Relaxed structures: HfZrSnSe6

In HfZrSnSe6, every Se atom was replaced by S or Te. Each began in the structure of HfZrSnSe6, and the atoms and the lattice relaxed within its symmetry.

HfZrSnSe6 (P3m1), relaxed in LDA (SIESTA):
{"group": "P3m1", "cell": {"a": 3.746, "c": 17.9}, "sites": [["Hf", "1a", 0, 0, 0.6678], ["Se", "1b", "1/3", "2/3", 0.0868], ["Se", "1b", "1/3", "2/3", 0.4237], ["Se", "1b", "1/3", "2/3", 0.7537], ["Se", "1c", "2/3", "1/3", 0.2427], ["Se", "1c", "2/3", "1/3", 0.5818], ["Se", "1c", "2/3", "1/3", 0.9114], ["Sn", "1a", 0, 0, 0.3332], ["Zr", "1a", 0, 0, 0.9989]]}

HfZrSnS6 (P3m1), relaxed in r2SCAN+D3(BJ) (VASP):
{"group": "P3m1", "cell": {"a": 3.65, "c": 17.639}, "sites": [["Hf", "1a", 0, 0, 0.6676], ["S", "1b", "1/3", "2/3", 0.0815], ["S", "1b", "1/3", "2/3", 0.4162], ["S", "1b", "1/3", "2/3", 0.7481], ["S", "1c", "2/3", "1/3", 0.2502], ["S", "1c", "2/3", "1/3", 0.5871], ["S", "1c", "2/3", "1/3", 0.917], ["Sn", "1a", 0, 0, 0.3332], ["Zr", "1a", 0, 0, 0.9992]]}

HfZrSnS6 (P3m1), relaxed in LDA (SIESTA):
{"group": "P3m1", "cell": {"a": 3.603, "c": 16.9}, "sites": [["Hf", "1a", 0, 0, 0.6673], ["S", "1b", "1/3", "2/3", 0.0856], ["S", "1b", "1/3", "2/3", 0.422], ["S", "1b", "1/3", "2/3", 0.7516], ["S", "1c", "2/3", "1/3", 0.2443], ["S", "1c", "2/3", "1/3", 0.583], ["S", "1c", "2/3", "1/3", 0.9135], ["Sn", "1a", 0, 0, 0.3332], ["Zr", "1a", 0, 0, 0.9995]]}

HfZrSnTe6 (P3m1), relaxed in r2SCAN+D3(BJ) (VASP):
{"group": "P3m1", "cell": {"a": 4.021, "c": 20.282}, "sites": [["Hf", "1a", 0, 0, 0.6681], ["Sn", "1a", 0, 0, 0.3328], ["Te", "1b", "1/3", "2/3", 0.0857], ["Te", "1b", "1/3", "2/3", 0.4205], ["Te", "1b", "1/3", "2/3", 0.7529], ["Te", "1c", "2/3", "1/3", 0.2452], ["Te", "1c", "2/3", "1/3", 0.5833], ["Te", "1c", "2/3", "1/3", 0.9124], ["Zr", "1a", 0, 0, 0.9991]]}

HfZrSnTe6 (P3m1), relaxed in PBE+D3(BJ) (GPAW):
{"group": "P3m1", "cell": {"a": 3.951, "c": 19.554}, "sites": [["Hf", "1a", 0, 0, 0.6683], ["Sn", "1a", 0, 0, 0.3325], ["Te", "1b", "1/3", "2/3", 0.0905], ["Te", "1b", "1/3", "2/3", 0.4256], ["Te", "1b", "1/3", "2/3", 0.7583], ["Te", "1c", "2/3", "1/3", 0.2394], ["Te", "1c", "2/3", "1/3", 0.5782], ["Te", "1c", "2/3", "1/3", 0.9081], ["Zr", "1a", 0, 0, 0.9993]]}

HfZrSnTe6 (P3m1), relaxed in LDA (SIESTA):
{"group": "P3m1", "cell": {"a": 3.942, "c": 19.47}, "sites": [["Hf", "1a", 0, 0, 0.6683], ["Sn", "1a", 0, 0, 0.3332], ["Te", "1b", "1/3", "2/3", 0.0892], ["Te", "1b", "1/3", "2/3", 0.4268], ["Te", "1b", "1/3", "2/3", 0.7571], ["Te", "1c", "2/3", "1/3", 0.2396], ["Te", "1c", "2/3", "1/3", 0.5795], ["Te", "1c", "2/3", "1/3", 0.9078], ["Zr", "1a", 0, 0, 0.9985]]}

HfZrSnS6 (P3m1), held on the lattice of HfZrSnSe6, relaxed in r2SCAN+D3(BJ) (VASP):
{"group": "P3m1", "cell": {"a": 3.785, "c": 18.61}, "sites": [["Hf", "1a", 0, 0, 0.669], ["S", "1b", "1/3", "2/3", 0.0732], ["S", "1b", "1/3", "2/3", 0.4093], ["S", "1b", "1/3", "2/3", 0.7423], ["S", "1c", "2/3", "1/3", 0.2562], ["S", "1c", "2/3", "1/3", 0.5957], ["S", "1c", "2/3", "1/3", 0.9233], ["Sn", "1a", 0, 0, 0.3328], ["Zr", "1a", 0, 0, 0.9982]]}

HfZrSnS6 (P3m1), held on the lattice of HfZrSnSe6, relaxed in LDA (SIESTA):
{"group": "P3m1", "cell": {"a": 3.746, "c": 17.905}, "sites": [["Hf", "1a", 0, 0, 0.6676], ["S", "1b", "1/3", "2/3", 0.0779], ["S", "1b", "1/3", "2/3", 0.4139], ["S", "1b", "1/3", "2/3", 0.7437], ["S", "1c", "2/3", "1/3", 0.2506], ["S", "1c", "2/3", "1/3", 0.5916], ["S", "1c", "2/3", "1/3", 0.9224], ["Sn", "1a", 0, 0, 0.3322], ["Zr", "1a", 0, 0, 0.0001]]}
